Crystal record: Ag3Si (C2/m)

This crystal was built from Pt3Si (C2/m) by replacing Pt by Ag.

How was it computed?
The geometry is from PBEsol (420 eV cutoff) under symmetry constraints. Values from the hybrid HSE06 and r2SCAN follow a separate relaxation.

Computing times, on virtual CPUs of a shared Intel Xeon server
Method | k-points | One run
PBEsol | 8×8×9 | 1.9 min on 1 CPU
r2SCAN | 8×8×9 | 2.5 min on 1 CPU
HSE06 | 7×7×7 | 1.9 min on 8 CPUs
One run is the wall time to compute the 8-atom cell from scratch, at fixed geometry with those k-points, plus any analysis of its bands, orbitals and charges, which differs between methods.

The relaxed crystal lies within 0.1 Å of the higher symmetry Fmmm. In a test of crystals so near a higher symmetry, about one in twenty had stopped over 1 meV per atom short of its minimum. PBEsol: This metal's shear constants change too much with the k-mesh or smearing to give. HSE06 tends to make a metal's bands too wide and its moments too large, so a GGA is often nearer to measurement. The density of states is a broadened average over interpolated bands, and can be 20% or more from the value at the Fermi level itself.

Where are the atoms?
The crystal is monoclinic (C2/m). Its primitive cell in POSCAR format:
Ag3Si
1.0
4.2369 -4.1915 -0.1116
4.2369 4.1915 -0.1116
-4.1592 0 3.7561
Si Ag
2 6
Direct
0.2352 0.2352 0.9996
0.7648 0.7648 0.0004
0.7919 0.2081 0
0.2081 0.7919 0
0.7497 0.2503 0.5
0.2503 0.7497 0.5
0.3023 0.3023 0.6053
0.6977 0.6977 0.3947

What does the calculation predict?
Method | Formation energy (eV/atom) | Volume per atom (Å³) | Bulk modulus (GPa) | Density of states within 0.4 eV of E_F (states/eV per atom)
PBEsol | 0.130 | 16.19 | 117 | 0.33
HSE06 | 0.217 | 16.94 | n/a | 0.28
r2SCAN | 0.229 | 16.76 | n/a | 0.32

It has no band gap in PBEsol. It has none in HSE06 either. The machine-learned potential PET-MAD-S 1.6 has no result, as it relaxes the crystal to another structure.

What is known of its stability?
At 0 K, PBEsol finds an imaginary vibration in a supercell of 64 atoms, which may only come from too few k-points. In PBEsol it is unstable against its elements.